Relaxed structures: Sc4C2SbP

One point defect at a time was put into Sc4C2SbP: Sb-on-P antisite; Sb interstitial. The perfect cell has 32 atoms. Its lattice was held, and the atoms relaxed.

Sc4C2SbP (P-6m2), relaxed in r2SCAN+SOC:
{"group": "P-6m2", "cell": {"a": 3.419, "c": 13.392}, "sites": [["C", "2i", "2/3", "1/3", 0.2661], ["P", "1d", "1/3", "2/3", 0.5], ["Sb", "1a", 0, 0, 0], ["Sc", "2g", 0, 0, 0.3653], ["Sc", "2h", "1/3", "2/3", 0.1832]]}

A neutral Sb-on-P antisite in Sc4C2SbP (P-6m2), 32-atom cell, relaxed in r2SCAN:
{"group": "P-6m2", "cell": {"a": 6.838, "c": 13.396}, "sites": [["C", "2h", "1/3", "2/3", 0.2598], ["C", "6n", 0.3316, 0.1658, 0.2618], ["P", "3k", 0.1685, 0.3369, 0.5], ["Sb", "1a", 0, 0, 0], ["Sb", "1f", "2/3", "1/3", 0.5], ["Sb", "3j", 0.5006, 0.0012, 0], ["Sc", "2g", 0, 0, 0.3627], ["Sc", "2i", "2/3", "1/3", 0.1783], ["Sc", "6n", 0.0113, 0.5056, 0.3547], ["Sc", "6n", 0.1646, 0.3293, 0.1759]]}

A neutral Sb-on-P antisite in Sc4C2SbP (P-6m2), 32-atom cell, relaxed in PBEsol:
{"group": "P-6m2", "cell": {"a": 6.739, "c": 13.339}, "sites": [["C", "2i", "2/3", "1/3", 0.2586], ["C", "6n", 0.1676, 0.3351, 0.2616], ["P", "3k", 0.5029, 0.0058, 0.5], ["Sb", "1b", 0, 0, 0.5], ["Sb", "1c", "1/3", "2/3", 0], ["Sb", "3j", 0.332, 0.166, 0], ["Sc", "2g", 0, 0, 0.1768], ["Sc", "2h", "1/3", "2/3", 0.3603], ["Sc", "6n", 0.0034, 0.5017, 0.1746], ["Sc", "6n", 0.3435, 0.1718, 0.3528]]}

A neutral Sb-on-P antisite in Sc4C2SbP (P-6m2), 32-atom cell, relaxed in r2SCAN+SOC:
{"group": "P-6m2", "cell": {"a": 6.839, "c": 13.392}, "sites": [["C", "2i", "2/3", "1/3", 0.2598], ["C", "6n", 0.1675, 0.335, 0.2618], ["P", "3k", 0.5018, 0.0036, 0.5], ["Sb", "1b", 0, 0, 0.5], ["Sb", "1c", "1/3", "2/3", 0], ["Sb", "3j", 0.3321, 0.1661, 0], ["Sc", "2g", 0, 0, 0.1783], ["Sc", "2h", "1/3", "2/3", 0.3628], ["Sc", "6n", 0.0041, 0.502, 0.176], ["Sc", "6n", 0.3446, 0.1723, 0.3547]]}

A neutral Sb interstitial in Sc4C2SbP (P-6m2), 32-atom cell, relaxed in r2SCAN:
{"group": "Amm2", "cell": {"a": 13.396, "b": 6.838, "c": 11.844}, "sites": [["C", "4c", 0.2574, 0, 0.8265], ["C", "4c", 0.258, 0, 0.3285], ["C", "8f", 0.2587, 0.2479, 0.5779], ["P", "2b", 0.5, 0, 0.3427], ["P", "2b", 0.5, 0, 0.6591], ["P", "4e", 0.5, 0.2103, 0.9164], ["Sb", "2a", 0, 0, 0.4956], ["Sb", "2a", 0, 0, 0.9955], ["Sb", "2b", 0.5, 0, 0.1342], ["Sb", "4d", 0, 0.2492, 0.244], ["Sc", "4c", 0.1746, 0, 0.6607], ["Sc", "4c", 0.1749, 0, 0.1629], ["Sc", "4c", 0.3411, 0, 0.9893], ["Sc", "4c", 0.3569, 0, 0.4992], ["Sc", "8f", 0.1725, 0.2455, 0.4113], ["Sc", "8f", 0.3552, 0.2461, 0.7485]]}

A neutral Sb interstitial in Sc4C2SbP (P-6m2), 32-atom cell, relaxed in PBEsol:
{"group": "Amm2", "cell": {"a": 13.339, "b": 6.739, "c": 11.672}, "sites": [["C", "4c", 0.2564, 0, 0.6735], ["C", "4c", 0.2585, 0, 0.1712], ["C", "8f", 0.2589, 0.2478, 0.9217], ["P", "2b", 0.5, 0, 0.1554], ["P", "2b", 0.5, 0, 0.841], ["P", "4e", 0.5, 0.1982, 0.587], ["Sb", "2a", 0, 0, 0.0043], ["Sb", "2a", 0, 0, 0.5042], ["Sb", "2b", 0.5, 0, 0.3668], ["Sb", "4d", 0, 0.2493, 0.2557], ["Sc", "4c", 0.174, 0, 0.8391], ["Sc", "4c", 0.1743, 0, 0.3368], ["Sc", "4c", 0.3403, 0, 0.5102], ["Sc", "4c", 0.3563, 0, 0.0009], ["Sc", "8f", 0.1721, 0.2459, 0.0885], ["Sc", "8f", 0.3544, 0.247, 0.7514]]}

A neutral Sb interstitial in Sc4C2SbP (P-6m2), 32-atom cell, relaxed in r2SCAN+SOC:
{"group": "Amm2", "cell": {"a": 13.392, "b": 6.839, "c": 11.845}, "sites": [["C", "4c", 0.2574, 0, 0.1735], ["C", "4c", 0.258, 0, 0.6714], ["C", "8f", 0.2587, 0.2479, 0.4221], ["P", "2b", 0.5, 0, 0.3407], ["P", "2b", 0.5, 0, 0.6575], ["P", "4e", 0.5, 0.2108, 0.0834], ["Sb", "2a", 0, 0, 0.0045], ["Sb", "2a", 0, 0, 0.5043], ["Sb", "2b", 0.5, 0, 0.8659], ["Sb", "4d", 0, 0.2493, 0.756], ["Sc", "4c", 0.1747, 0, 0.3393], ["Sc", "4c", 0.1749, 0, 0.8371], ["Sc", "4c", 0.3412, 0, 0.0107], ["Sc", "4c", 0.357, 0, 0.5009], ["Sc", "8f", 0.1725, 0.2455, 0.5887], ["Sc", "8f", 0.3553, 0.2461, 0.2516]]}
